Relaxed structures: MoAg

Biaxial strain was applied to MoAg in the (100) plane. Positive strain is tensile. Indices refer to the conventional cell of the ordered crystal (Cmmm). On the tetragonal axes of the simpler crystal in which Ag and Mo aren't told apart, (100) is of the type {001}. The atoms and the rest of the lattice relaxed, so that the only stress is the imposed one.

MoAg (Cmmm), unstable to distortion according to a learned potential, relaxed in r2SCAN (VASP):
{"group": "Cmmm", "cell": {"a": 3.377, "b": 4.069, "c": 4.712}, "sites": [["Ag", "2a", 0, 0, 0], ["Mo", "2c", 0, 0.5, 0.5]]}

MoAg (Cmmm), unstable to distortion according to a learned potential, relaxed in PBE (GPAW):
{"group": "Cmmm", "cell": {"a": 3.405, "b": 4.094, "c": 4.712}, "sites": [["Ag", "2a", 0, 0, 0], ["Mo", "2c", 0, 0.5, 0.5]]}

MoAg (Cmmm), -0.8% biaxial strain in the (100) plane, relaxed in r2SCAN (VASP):
{"group": "Cmmm", "cell": {"a": 3.421, "b": 4.037, "c": 4.675}, "sites": [["Ag", "2a", 0, 0, 0], ["Mo", "2c", 0, 0.5, 0.5]]}

MoAg (Cmmm), -0.8% biaxial strain in the (100) plane, relaxed in PBE (GPAW):
{"group": "Cmmm", "cell": {"a": 3.451, "b": 4.062, "c": 4.674}, "sites": [["Ag", "2a", 0, 0, 0], ["Mo", "2c", 0, 0.5, 0.5]]}

MoAg (Cmmm), -0.8% biaxial strain in the (100) plane, relaxed in PBEsol (VASP):
{"group": "Cmmm", "cell": {"a": 3.45, "b": 3.983, "c": 4.574}, "sites": [["Ag", "2a", 0, 0, 0], ["Mo", "2c", 0, 0.5, 0.5]]}

MoAg (Cmmm), -1.6% biaxial strain in the (100) plane, relaxed in r2SCAN (VASP):
{"group": "Cmmm", "cell": {"a": 3.469, "b": 4.004, "c": 4.637}, "sites": [["Ag", "2a", 0, 0, 0], ["Mo", "2c", 0, 0.5, 0.5]]}

MoAg (Cmmm), -1.6% biaxial strain in the (100) plane, relaxed in PBE (GPAW):
{"group": "Cmmm", "cell": {"a": 3.499, "b": 4.029, "c": 4.637}, "sites": [["Ag", "2a", 0, 0, 0], ["Mo", "2c", 0, 0.5, 0.5]]}

MoAg (Cmmm), -1.6% biaxial strain in the (100) plane, relaxed in PBEsol (VASP):
{"group": "Cmmm", "cell": {"a": 3.5, "b": 3.951, "c": 4.537}, "sites": [["Ag", "2a", 0, 0, 0], ["Mo", "2c", 0, 0.5, 0.5]]}

MoAg (Cmmm), -2.4% biaxial strain in the (100) plane, relaxed in r2SCAN (VASP):
{"group": "Cmmm", "cell": {"a": 3.517, "b": 3.972, "c": 4.599}, "sites": [["Ag", "2a", 0, 0, 0], ["Mo", "2c", 0, 0.5, 0.5]]}

MoAg (Cmmm), -2.4% biaxial strain in the (100) plane, relaxed in PBE (GPAW):
{"group": "Cmmm", "cell": {"a": 3.55, "b": 3.996, "c": 4.599}, "sites": [["Ag", "2a", 0, 0, 0], ["Mo", "2c", 0, 0.5, 0.5]]}

MoAg (Cmmm), -2.4% biaxial strain in the (100) plane, relaxed in PBEsol (VASP):
{"group": "Cmmm", "cell": {"a": 3.55, "b": 3.919, "c": 4.501}, "sites": [["Ag", "2a", 0, 0, 0], ["Mo", "2c", 0, 0.5, 0.5]]}

MoAg (Cmmm), -2.4% biaxial strain in the (100) plane, other dimensions held, relaxed in r2SCAN (VASP):
{"group": "Cmmm", "cell": {"a": 3.377, "b": 3.972, "c": 4.599}, "sites": [["Ag", "2a", 0, 0, 0], ["Mo", "2c", 0, 0.5, 0.5]]}

MoAg (Cmmm), -2.4% biaxial strain in the (100) plane, other dimensions held, relaxed in PBE (GPAW):
{"group": "Cmmm", "cell": {"a": 3.405, "b": 3.996, "c": 4.599}, "sites": [["Ag", "2a", 0, 0, 0], ["Mo", "2c", 0, 0.5, 0.5]]}

MoAg (Cmmm), -2.4% biaxial strain in the (100) plane, other dimensions held, relaxed in PBEsol (VASP):
{"group": "Cmmm", "cell": {"a": 3.402, "b": 3.919, "c": 4.501}, "sites": [["Ag", "2a", 0, 0, 0], ["Mo", "2c", 0, 0.5, 0.5]]}
